Hexagonal WVSb2 from first principles

This crystal was built from WMoSb2 (P-6m2; itself made from MoP by substitution) by replacing Mo by V.

The geometry is from PBE (VASP, 500 eV cutoff) under symmetry constraints. Single-point runs followed with PBEsol (GPAW). Values from the machine-learned potential MACE-MPA-0 and rSCAN (VASP) follow a separate relaxation.

Computing times, on virtual CPUs of a shared server
Method | k-points | One run
PBE (VASP) | 13×13×5 | not given
PBEsol (GPAW) | 13×13×5 | 2.4 min on 2 CPUs
rSCAN (VASP) | 13×13×5 | not given
MACE-MPA-0 | n/a | under 1 s on 1 CPU
One run is the wall time to compute the 4-atom cell from scratch, at fixed geometry with those k-points, plus any analysis of its bands, orbitals and charges, which differs between methods.

The density of states is a broadened average over interpolated bands, and can be 20% or more from the value at the Fermi level itself. The Fermi velocity is from interpolated bands, which at times puts it 10 to 20% too low. Bulk WVSb2 was computed with parallel spins. At its relaxed geometry under PBE, the lower of two antiparallel starts ends within 15 meV per magnetic atom, so the true order is left open.

Formation energy (eV/atom): PBE gives 0.358, MACE-MPA-0 gives 0.386, rSCAN gives 0.340
Spin moment per atom (μB): PBE gives 0.12, rSCAN gives 0.27, PBEsol gives 0.00
Volume per atom (Å³): PBE gives 19.52, MACE-MPA-0 gives 19.32, rSCAN gives 19.38
Bulk modulus (GPa): MACE-MPA-0 gives 95
Density of states at E_F (states/eV per atom): PBE gives 0.76, rSCAN gives 0.39, PBEsol gives 0.89
Mean Fermi velocity (10⁵ m/s): PBE gives 2.7, rSCAN gives 3.8, PBEsol gives 2.5

It has no band gap in PBE, and the states at the Fermi level are mainly V d and W d.

At 0 K, MACE-MPA-0 finds it unstable, with imaginary vibration in a supercell of 64 atoms (down to 75i cm⁻¹). In PBE it is unstable against its elements.

The crystal is hexagonal (P-6m2). Its primitive cell in extended XYZ format, in Å:
4
Lattice="1.7574 0 3.0438 -3.5147 0 0 0 -7.2988 0" pbc="T T T"
V 0 0 0
Sb -1.757 -1.788 1.015
Sb -1.757 -5.511 1.015
W 0 -3.649 0